Orthorhombic Ca2TiSnO6 from first principles

Ca2TiSnO6 was built from Pb2TiSnO6 (Pmm2; itself made from PbTiO3 by substitution) by replacing Pb by Ca.

How was it computed?
Structure relaxed by PBEsol in the program VASP. Also run on that structure: local-orbital LDA+U (SIESTA; U = 3 eV on Ti 3d). Relaxed separately: the machine-learned potential MACE-MPA-0.

Computing times, on virtual CPUs of a shared server
Method | k-points | One run
PBEsol (VASP) | 7×3×6 | not given
LDA+U (SIESTA) | 7×3×6 | 77 s on 4 CPUs
r2SCAN (VASP) | 7×3×6 | not given
MACE-MPA-0 | n/a | under 1 s on 1 CPU
One run is the wall time to compute the 10-atom cell from scratch, at fixed geometry with those k-points, plus any analysis of its bands, orbitals and charges, which differs between methods.

A machine-learned potential finds that this structure, once disturbed, distorts and gains at least 98 meV per atom.

Where are the atoms?
The crystal is orthorhombic, Pmm2 (No. 25), with a = 3.919 Å, b = 7.800 Å, c = 4.102 Å. Its sites are O 2h (1/2, 0.240, 0.512), 1a (0, 0, 0.495), 1c (1/2, 0, 0.987), 1b (0, 1/2, 0.530), 1d (1/2, 1/2, 0.974); Ti 1c (1/2, 0, 0.423); Sn 1d (1/2, 1/2, 0.458); Ca 2g (0, 0.239, 0.864). Ca has 4 O at 2.40 to 2.46 Å; Ti has 6 O at 1.79 to 2.31 Å; Sn has 6 O at 1.98 to 2.12 Å.

What does the calculation predict?
Property | PBEsol | LDA+U | MACE-MPA-0
Band gap (eV) | 2.79 | 2.62 | n/a
Formation energy (eV/atom) | −2.716 | n/a | −2.752
Volume per atom (Å³) | 12.54 | n/a | 13.08
Bulk modulus (GPa) | n/a | n/a | 102
Harmonic-mean electron mass (m_e) | 1.753 | 0.629 | n/a

In PBEsol the gap is indirect; the valence edge is mainly O p; the conduction edge is mainly Ti d and Sn s. Local-orbital PBE in the program CP2K has no result, as it relaxes the parent to another structure.

What is known of its stability?
At 0 K, MACE-MPA-0 finds it unstable, with imaginary vibration in a supercell of 40 atoms (down to 163i cm⁻¹).